Relaxed structures: Ba2ZrTiO6

In Ba2ZrTiO6, every Ti atom was replaced by Sn, Hf or Pb. Each began in the structure of Ba2ZrTiO6, and the atoms and the lattice relaxed within its symmetry.

Ba2ZrPbO6 (P4/mmm), held on the lattice of Ba2ZrTiO6, relaxed in PBE (VASP):
{"group": "P4/mmm", "cell": {"a": 4.153, "c": 8.235}, "sites": [["Ba", "2h", 0.5, 0.5, 0.2489], ["O", "2e", 0, 0.5, 0.5], ["O", "2f", 0, 0.5, 0], ["O", "2g", 0, 0, 0.2452], ["Pb", "1b", 0, 0, 0.5], ["Zr", "1a", 0, 0, 0]]}
